MnFe4 (I4/mmm)

MnFe4 was built from MnNi4 (Fmmm; itself made from MnFe4 by substitution) by replacing Ni by Fe.

Structure relaxed by PBE in the program VASP. Also run on that structure: LAK (VASP). Relaxed separately: the machine-learned potential PET-OMat-S.

Computing times, on virtual CPUs of a shared server
Method | k-points | One run
PBE (VASP) | 14×14×14 | 5.1 min on 6 CPUs
LAK (VASP) | 14×14×14 | 13 min on 8 CPUs
PET-OMat-S | n/a | under 1 s on 1 CPU
One run is the wall time to compute the 5-atom cell from scratch, at fixed geometry with those k-points, plus any analysis of its bands, orbitals and charges, which differs between methods.

The density of states is a broadened average over interpolated bands, and can be 20% or more from the value at the Fermi level itself. The formation energy's elemental references include antiferromagnetic fcc Mn. Bulk MnFe4 was computed with parallel spins. At its relaxed geometry under PBE, one antiparallel start ends about 125 meV per magnetic atom higher, and no other order was tried.

Property | Method and value
Formation energy (eV/atom) | PET-OMat-S gives 0.073
Spin moment per atom (μB) | LAK gives 2.82
Volume per atom (Å³) | PET-OMat-S gives 11.08
Bulk modulus (GPa) | PET-OMat-S gives 64
Density of states at E_F (states/eV per atom) | LAK gives 0.63

The force field MEAM disagrees on the bulk modulus, giving 164 GPa.

At 0 K, PET-OMat-S finds no imaginary vibration in a supercell of 80 atoms. In PBE it is unstable against its elements.

The crystal is tetragonal, I4/mmm (No. 139), with a = 2.446 Å, c = 18.930 Å. Its sites are Mn 2a (0, 0, 0); Fe 4e (0, 0, 0.4054), 4e (0, 0, 0.1978).